Sc3GaBAlN6 (Cm)

Sc3GaBAlN6 was modelled from In3Ga2AlN6 (Cm; itself made from InN by substitution) by replacing In by Sc, then replacing 50% of the Ga by B in an ordered pattern.

How was it computed?
Structure relaxed by PBEsol in the program VASP. Also run on that structure: the hybrid B3LYP (VASP). Relaxed separately: the machine-learned potential MACE-MPA-0.

Computing times, on virtual CPUs of a shared server
Method | k-points | One run
PBEsol (VASP) | 8×8×3 | 3.4 min on 2 CPUs
r2SCAN (VASP) | 8×8×3 | 8.7 min on 2 CPUs
B3LYP (VASP) | 4×4×2 | 6.2 min on 12 CPUs
MACE-MPA-0 | n/a | under 1 s on 1 CPU
One run is the wall time to compute the 12-atom cell from scratch, at fixed geometry with those k-points, plus any analysis of its bands, orbitals and charges, which differs between methods.

A machine-learned potential finds that this structure, once disturbed, distorts and gains at least 83 meV per atom. The B3LYP k-mesh misses a band edge, which was reached by a step of 0.33 eV along the PBEsol bands. In PBEsol, the conduction edge lies off the points of symmetry and was only roughly located, which at times puts the electron mass 10% or more off.

What does the calculation predict?
Band gap (eV): PBEsol gives 1.87, B3LYP gives 3.60
Formation energy (eV/atom): PBEsol gives −1.241, MACE-MPA-0 gives −1.184
Volume per atom (Å³): PBEsol gives 11.46, MACE-MPA-0 gives 11.74
Harmonic-mean electron mass (m_e): PBEsol gives 0.667

In PBEsol the gap is indirect; the valence edge is mainly N p; the conduction edge is mainly Sc d.

What is known of its stability?
At 0 K, MACE-MPA-0 finds it unstable, with imaginary vibration at the zone centre (down to 427i cm⁻¹).

Where are the atoms?
The crystal is monoclinic, Cm (No. 8), with a = 11.117 Å, b = 3.332 Å, c = 7.456 Å, β = 95.2°. Its sites are N 2a (0.8200, 0, 0.764), 2a (0.2552, 0, 0.083), 2a (0.5401, 0, 0.157), 2a (0.9132, 0, 0.462), 2a (0.2116, 0, 0.472), 2a (0.5539, 0, 0.741); Al 2a (0.1209, 0, 0.238); B 2a (0.8065, 0, 0.566); Ga 2a (0.0694, 0, 0.611); Sc 2a (0.6842, 0, 0.949), 2a (0.3791, 0, 0.310), 2a (0.4058, 0, 0.887).